CaCu2ZnO4 (Pmmm)

This crystal was modelled from MgSn2ZnO4 (Pmm2; itself made from SnO by substitution) by replacing Sn by Cu, then replacing Mg by Ca.

VASP relaxed the cell in rev-vdW-DF2, with PBE PAW potentials (O, Ca_sv, Cu, Zn), a 520 eV cutoff, Gaussian smearing of 0.1 eV.

Computing times, on virtual CPUs of a shared AMD EPYC server
Method | k-points | One run
rev-vdW-DF2 (VASP) | 7×7×13 | not given
PBEsol+DMFT (w2dynamics) | 10×6×6 | 31 min on 8 CPUs
One run is the wall time to compute the 8-atom cell from scratch, at fixed geometry with those k-points, plus any analysis of its bands, orbitals and charges, which differs between methods. DMFT's k-points and times are for primitive cells, which can have fewer atoms, and one run covers its bands and all the iterations of its loop.

Optical values are for the mean permittivity over polarisations, from direct transitions, broadened by 0.1 eV or more, and lack excitons, local fields and phonons. They have a k-mesh of their own (12×12×24), which can leave them a few per cent off. Free electrons have Gaussian fillings of 0.2 eV here, and an assumed damping of 0.1 eV. In tests on known metals, the reflectance of orange or red light was typically 5 points off, but up to 30 in coloured ones such as copper and gold. In tests on known crystals, the index and extinction at 193 nm were typically 0.1 off, and at times 0.6. The density of states is a broadened average over interpolated bands, and can be 20% or more from the value at the Fermi level itself.

Orthorhombic, Pmmm (No. 47), with a = 3.270 Å, b = 5.497 Å, c = 5.530 Å
O 4u (0, 0.247, 0.244)
Ca 1b (1/2, 0, 0)
Zn 1c (0, 0, 1/2)
Cu 1g (0, 1/2, 1/2), 1e (0, 1/2, 0)

Property | rev-vdW-DF2
Formation energy (eV/atom) | −1.393
Volume per atom (Å³) | 12.43
Reflectance at 589 nm (%) | 18.3
Refractive index at 589 nm | 1.69
Extinction coefficient at 193 nm | 1.05
Density of states at E_F (states/eV per atom) | 0.46

It has no band gap in rev-vdW-DF2, and the states at the Fermi level are mainly Cu d and O p. r2SCAN+rVV10 in the program VASP has no result, as its relaxation didn't settle in 14 steps. The hybrid HSE06 in the program VASP has no result, as it failed a test of convergence. Dynamical mean-field theory (PBEsol+DMFT in w2dynamics; U = 9.4 eV and J = 0.98 eV on Cu d; a static U of 8 eV on O p) describes the paramagnet at 600 K. Such results depend on U and J, and a gap is typically 0.6 eV off. The paramagnet is an insulator, whose states are 48% Cu d just below the gap and 74% just above. It has a gap of about 1.7 eV and unscreened d moments of up to 0.9 μB.